Relaxed structures: In3GaAs4

Biaxial strain was applied to In3GaAs4 in the (001) plane. Positive strain is tensile. The atoms and the rest of the lattice relaxed, so that the only stress is the imposed one.

In3GaAs4 (Pmm2), -1% biaxial strain in the (001) plane, relaxed in PBEsol (GPAW):
{"group": "Pmm2", "cell": {"a": 4.183, "b": 8.39, "c": 6.041}, "sites": [["As", "1c", 0.5, 0, 0.4907], ["As", "1d", 0.5, 0.5, 0.5258], ["As", "2g", 0, 0.2611, 0.9905], ["Ga", "1b", 0, 0.5, 0.7523], ["In", "1a", 0, 0, 0.7492], ["In", "2h", 0.5, 0.2585, 0.2505]]}

In3GaAs4 (Pmm2), +1% biaxial strain in the (001) plane, relaxed in PBEsol (GPAW):
{"group": "Pmm2", "cell": {"a": 4.268, "b": 8.56, "c": 5.906}, "sites": [["As", "1c", 0.5, 0, 0.4905], ["As", "1d", 0.5, 0.5, 0.526], ["As", "2g", 0, 0.261, 0.9906], ["Ga", "1b", 0, 0.5, 0.7526], ["In", "1a", 0, 0, 0.7488], ["In", "2h", 0.5, 0.2582, 0.2504]]}

In3GaAs4 (Pmm2), +2% biaxial strain in the (001) plane, relaxed in PBEsol (GPAW):
{"group": "Pmm2", "cell": {"a": 4.31, "b": 8.644, "c": 5.839}, "sites": [["As", "1c", 0.5, 0, 0.4904], ["As", "1d", 0.5, 0.5, 0.5262], ["As", "2g", 0, 0.2609, 0.9907], ["Ga", "1b", 0, 0.5, 0.7529], ["In", "1a", 0, 0, 0.7485], ["In", "2h", 0.5, 0.2581, 0.2504]]}

In3GaAs4 (Pmm2), +2% biaxial strain in the (001) plane, other dimensions held, relaxed in PBEsol (GPAW):
{"group": "Pmm2", "cell": {"a": 4.31, "b": 8.644, "c": 5.977}, "sites": [["As", "1c", 0.5, 0, 0.4908], ["As", "1d", 0.5, 0.5, 0.5254], ["As", "2g", 0, 0.2609, 0.9908], ["Ga", "1b", 0, 0.5, 0.7532], ["In", "1a", 0, 0, 0.7482], ["In", "2h", 0.5, 0.2581, 0.2504]]}
